Relaxed structures: Sr2ZrHfO6

In Sr2ZrHfO6, every Zr atom was replaced by Sn or Pb. Each began in the structure of Sr2ZrHfO6, and the atoms and the lattice relaxed within its symmetry.

Sr2ZrHfO6 (Pmm2), unstable to distortion according to a learned potential, relaxed in PBE (Quantum ESPRESSO):
{"group": "Pmm2", "cell": {"a": 4.153, "b": 8.309, "c": 4.195}, "sites": [["Hf", "1a", 0, 0, 0.9189], ["O", "1a", 0, 0, 0.4329], ["O", "1b", 0, 0.5, 0.4356], ["O", "1c", 0.5, 0, 0.9505], ["O", "1d", 0.5, 0.5, 0.9604], ["O", "2g", 0, 0.2491, 0.9548], ["Sr", "2h", 0.5, 0.2493, 0.3769], ["Zr", "1b", 0, 0.5, 0.9183]]}

Sr2PbHfO6 (Pmm2), unstable to distortion according to a learned potential, relaxed in PBE (Quantum ESPRESSO):
{"group": "Pmm2", "cell": {"a": 4.19, "b": 8.406, "c": 4.28}, "sites": [["Hf", "1a", 0, 0, 0.9095], ["O", "1a", 0, 0, 0.4328], ["O", "1b", 0, 0.5, 0.4321], ["O", "1c", 0.5, 0, 0.9524], ["O", "1d", 0.5, 0.5, 0.9983], ["O", "2g", 0, 0.243, 0.9581], ["Pb", "1b", 0, 0.5, 0.9193], ["Sr", "2h", 0.5, 0.2451, 0.3597]]}
